Relaxed structures: W3Si4

In W3Si4, every Si atom was replaced by Al, Ge or As. Each began in the structure of W3Si4, and the atoms and the lattice relaxed within its symmetry.

W3Si4 (I4/mmm), relaxed in PBEsol (our DFT code):
{"group": "I4/mmm", "cell": {"a": 3.172, "c": 19.018}, "sites": [["Si", "4e", 0, 0, 0.1406], ["Si", "4e", 0, 0, 0.4311], ["W", "2a", 0, 0, 0], ["W", "4e", 0, 0, 0.2948]]}

W3Si4 (I4/mmm), relaxed in LDA (VASP):
{"group": "I4/mmm", "cell": {"a": 3.162, "c": 18.941}, "sites": [["Si", "4e", 0, 0, 0.1409], ["Si", "4e", 0, 0, 0.4311], ["W", "2a", 0, 0, 0], ["W", "4e", 0, 0, 0.2947]]}

W3Si4 (I4/mmm), relaxed in TM (VASP):
{"group": "I4/mmm", "cell": {"a": 3.169, "c": 19.029}, "sites": [["Si", "4e", 0, 0, 0.1399], ["Si", "4e", 0, 0, 0.4309], ["W", "2a", 0, 0, 0], ["W", "4e", 0, 0, 0.2951]]}

W3Si4 (I4/mmm), relaxed in HISS (our DFT code):
{"group": "I4/mmm", "cell": {"a": 3.166, "c": 18.877}, "sites": [["Si", "4e", 0, 0, 0.1405], ["Si", "4e", 0, 0, 0.4315], ["W", "2a", 0, 0, 0], ["W", "4e", 0, 0, 0.2948]]}

W3Al4 (I4/mmm), unstable to distortion according to a learned potential, relaxed in TM (VASP):
{"group": "I4/mmm", "cell": {"a": 3.215, "c": 20.515}, "sites": [["Al", "4e", 0, 0, 0.1431], ["Al", "4e", 0, 0, 0.4299], ["W", "2a", 0, 0, 0], ["W", "4e", 0, 0, 0.2841]]}

W3Al4 (I4/mmm), unstable to distortion according to a learned potential, relaxed in HSE06 (our DFT code):
{"group": "I4/mmm", "cell": {"a": 3.223, "c": 20.572}, "sites": [["Al", "4e", 0, 0, 0.144], ["Al", "4e", 0, 0, 0.4307], ["W", "2a", 0, 0, 0], ["W", "4e", 0, 0, 0.2834]]}

W3Ge4 (I4/mmm), relaxed in PBEsol (our DFT code):
{"group": "I4/mmm", "cell": {"a": 3.264, "c": 19.655}, "sites": [["Ge", "4e", 0, 0, 0.1449], ["Ge", "4e", 0, 0, 0.4314], ["W", "2a", 0, 0, 0], ["W", "4e", 0, 0, 0.2927]]}

W3Ge4 (I4/mmm), relaxed in TM (VASP):
{"group": "I4/mmm", "cell": {"a": 3.264, "c": 19.636}, "sites": [["Ge", "4e", 0, 0, 0.1438], ["Ge", "4e", 0, 0, 0.4314], ["W", "2a", 0, 0, 0], ["W", "4e", 0, 0, 0.2929]]}

W3As4 (I4/mmm), unstable to distortion according to a learned potential, relaxed in PBEsol (our DFT code):
{"group": "I4/mmm", "cell": {"a": 3.266, "c": 20.68}, "sites": [["As", "4e", 0, 0, 0.1537], ["As", "4e", 0, 0, 0.4329], ["W", "2a", 0, 0, 0], ["W", "4e", 0, 0, 0.294]]}

W3As4 (I4/mmm), unstable to distortion according to a learned potential, relaxed in LDA (VASP):
{"group": "I4/mmm", "cell": {"a": 3.253, "c": 20.595}, "sites": [["As", "4e", 0, 0, 0.1539], ["As", "4e", 0, 0, 0.4329], ["W", "2a", 0, 0, 0], ["W", "4e", 0, 0, 0.2941]]}

W3As4 (I4/mmm), unstable to distortion according to a learned potential, relaxed in TM (VASP):
{"group": "I4/mmm", "cell": {"a": 3.275, "c": 20.436}, "sites": [["As", "4e", 0, 0, 0.1519], ["As", "4e", 0, 0, 0.4322], ["W", "2a", 0, 0, 0], ["W", "4e", 0, 0, 0.2951]]}

W3As4 (I4/mmm), unstable to distortion according to a learned potential, relaxed in HISS (our DFT code):
{"group": "I4/mmm", "cell": {"a": 3.277, "c": 20.162}, "sites": [["As", "4e", 0, 0, 0.153], ["As", "4e", 0, 0, 0.4321], ["W", "2a", 0, 0, 0], ["W", "4e", 0, 0, 0.2968]]}

W3Al4 (I4/mmm), held on the lattice of W3Si4, relaxed in PBEsol (our DFT code):
{"group": "I4/mmm", "cell": {"a": 3.172, "c": 19.018}, "sites": [["Al", "4e", 0, 0, 0.1412], ["Al", "4e", 0, 0, 0.4301], ["W", "2a", 0, 0, 0], ["W", "4e", 0, 0, 0.2851]]}

W3Al4 (I4/mmm), held on the lattice of W3Si4, relaxed in r2SCAN (our DFT code):
{"group": "I4/mmm", "cell": {"a": 3.182, "c": 18.998}, "sites": [["Al", "4e", 0, 0, 0.141], ["Al", "4e", 0, 0, 0.4301], ["W", "2a", 0, 0, 0], ["W", "4e", 0, 0, 0.285]]}

W3Al4 (I4/mmm), held on the lattice of W3Si4, relaxed in TM (VASP):
{"group": "I4/mmm", "cell": {"a": 3.169, "c": 19.029}, "sites": [["Al", "4e", 0, 0, 0.141], ["Al", "4e", 0, 0, 0.4298], ["W", "2a", 0, 0, 0], ["W", "4e", 0, 0, 0.2854]]}

W3Al4 (I4/mmm), held on the lattice of W3Si4, relaxed in HSE06 (our DFT code):
{"group": "I4/mmm", "cell": {"a": 3.177, "c": 18.973}, "sites": [["Al", "4e", 0, 0, 0.1416], ["Al", "4e", 0, 0, 0.4299], ["W", "2a", 0, 0, 0], ["W", "4e", 0, 0, 0.2848]]}
